Relaxed structures: BaTiO3

A uniaxial stress strained BaTiO3 along [0001]. Positive strain is tensile. The atoms and the rest of the lattice relaxed, so that the only stress is the imposed one.

BaTiO3 (R3m), -1.6% uniaxial strain along [0001], relaxed in PBEsol (VASP):
{"group": "R3m", "cell": {"a": 5.669, "c": 6.844}, "sites": [["Ba", "3a", 0, 0, 0.001], ["O", "9b", 0.0045, 0.5022, 0.0126], ["Ti", "3a", 0, 0, 0.4902]]}

BaTiO3 (R3m), -0.8% uniaxial strain along [0001], relaxed in PBEsol (VASP):
{"group": "R3m", "cell": {"a": 5.663, "c": 6.9}, "sites": [["Ba", "3a", 0, 0, 0.0004], ["O", "9b", 0.0047, 0.5023, 0.0132], ["Ti", "3a", 0, 0, 0.489]]}

BaTiO3 (R3m), +0.8% uniaxial strain along [0001], relaxed in PBEsol (VASP):
{"group": "R3m", "cell": {"a": 5.653, "c": 7.011}, "sites": [["Ba", "3a", 0, 0, 0.0008], ["O", "9b", 0.1692, 0.3384, 0.3189], ["Ti", "3a", 0, 0, 0.5135]]}

BaTiO3 (R3m), +1.6% uniaxial strain along [0001], relaxed in PBEsol (VASP):
{"group": "R3m", "cell": {"a": 5.648, "c": 7.067}, "sites": [["Ba", "3a", 0, 0, 0.0015], ["O", "9b", 0.1693, 0.3385, 0.3183], ["Ti", "3a", 0, 0, 0.5147]]}

BaTiO3 (R3m), +1.6% uniaxial strain along [0001], other dimensions held, relaxed in PBEsol (VASP):
{"group": "R3m", "cell": {"a": 5.658, "c": 7.067}, "sites": [["Ba", "3a", 0, 0, 0.0017], ["O", "9b", 0.1694, 0.3388, 0.3181], ["Ti", "3a", 0, 0, 0.5151]]}
